Computed properties of Ga3Al2B3N8 (Pmm2)

The starting structure is that of BN (P6_3/mmc), with 3/8 of the B replaced by Ga and 1/4 of the B replaced by Al in one ordered arrangement.

How was it computed?
We optimised the atoms and lattice with plane-wave PBE+D3(BJ) in VASP, keeping the symmetry. We then ran the hybrid HSE06@PBE (GPAW) on the result.

Computing times, on virtual CPUs of a shared server
Method | k-points | One run
PBE+D3(BJ) (VASP) | 12×5×3 | not given
HSE06@PBE (GPAW) | 7×3×2 | 7.2 min on 4 CPUs
One run is the wall time to compute the 16-atom cell from scratch, at fixed geometry with those k-points, plus any analysis of its bands, orbitals and charges, which differs between methods.

A machine-learned potential finds that this structure, once disturbed, distorts and gains at least 233 meV per atom.

What does the calculation predict?
Band gap (eV): PBE+D3(BJ) gives 1.88, HSE06@PBE gives 3.05
Formation energy (eV/atom): PBE+D3(BJ) gives −0.507
Volume per atom (Å³): PBE+D3(BJ) gives 12.31
Harmonic-mean electron mass (m_e): PBE+D3(BJ) gives 0.388

In PBE+D3(BJ) the gap is direct; the valence edge is mainly N p.

Where are the atoms?
The crystal is orthorhombic (Pmm2). Its primitive cell in POSCAR format:
Ga3Al2B3N8
1.0
2.8575 0 0
0 6.643 0
0 0 10.3787
B N Al Ga
3 8 2 3
Direct
0 0 0.5508
0.5 0.5 0.717
0.5 0 0.7608
0 0 0.189
0.5 0.5 0.0558
0.5 0 0.4826
0 0.5 0.3193
0 0 0.6911
0.5 0.5 0.5818
0.5 0 0.8997
0 0.5 0.7791
0.5 0.5 0.2235
0 0.5 0.4876
0 0.5 0.9523
0 0 0.0101
0.5 0 0.2995

Al has 3 N at 1.73 to 1.75 Å; Ga has 3 N at 1.79 to 1.90 Å; B has 3 N at 1.40 to 1.60 Å.